Relaxed structures: SiSSe

In SiSSe, one Si atom in 9 was replaced by Al, Ga or Sb. All runs used one cell of 27 atoms, in which the atoms and the lattice relaxed.

Al substituting for Si in SiSSe (P3m1), 1 in 9, spin-polarized, relaxed in PBE+D3(BJ) (VASP):
{"group": "R3m", "cell": {"a": 10.081, "c": 17.851}, "sites": [["Al", "3a", 0, 0, 0.787], ["S", "9b", 0.217, 0.4341, 0.5229], ["S", "9b", 0.2221, 0.4442, 0.1857], ["S", "9b", 0.2222, 0.4443, 0.854], ["Se", "9b", 0.1075, 0.5537, 0.3638], ["Se", "9b", 0.1106, 0.5553, 0.0303], ["Se", "9b", 0.111, 0.2221, 0.0317], ["Si", "3a", 0, 0, 0.1145], ["Si", "3a", 0, 0, 0.4456], ["Si", "18c", 0.0025, 0.3346, 0.4479]]}

Ga substituting for Si in SiSSe (P3m1), 1 in 9, spin-polarized, relaxed in PBE+D3(BJ) (VASP):
{"group": "R3m", "cell": {"a": 10.108, "c": 17.828}, "sites": [["Ga", "3a", 0, 0, 0.1219], ["S", "9b", 0.215, 0.4301, 0.8571], ["S", "9b", 0.222, 0.111, 0.5206], ["S", "9b", 0.2222, 0.4443, 0.5188], ["Se", "9b", 0.1043, 0.5521, 0.6971], ["Se", "9b", 0.1107, 0.5554, 0.3635], ["Se", "9b", 0.1108, 0.2217, 0.3648], ["Si", "3a", 0, 0, 0.4478], ["Si", "3a", 0, 0, 0.7782], ["Si", "18c", 0.0018, 0.3338, 0.7811]]}

Sb substituting for Si in SiSSe (P3m1), 1 in 9, spin-polarized, relaxed in PBE+D3(BJ) (VASP):
{"group": "R3m", "cell": {"a": 10.255, "c": 17.774}, "sites": [["S", "9b", 0.2093, 0.4186, 0.8585], ["S", "9b", 0.2218, 0.1109, 0.5204], ["S", "9b", 0.2222, 0.1111, 0.8528], ["Sb", "3a", 0, 0, 0.1157], ["Se", "9b", 0.0938, 0.5469, 0.6958], ["Se", "9b", 0.111, 0.222, 0.6979], ["Se", "9b", 0.1111, 0.2222, 0.3658], ["Si", "3a", 0, 0, 0.4481], ["Si", "3a", 0, 0, 0.7786], ["Si", "18c", 0.0043, 0.3345, 0.4474]]}
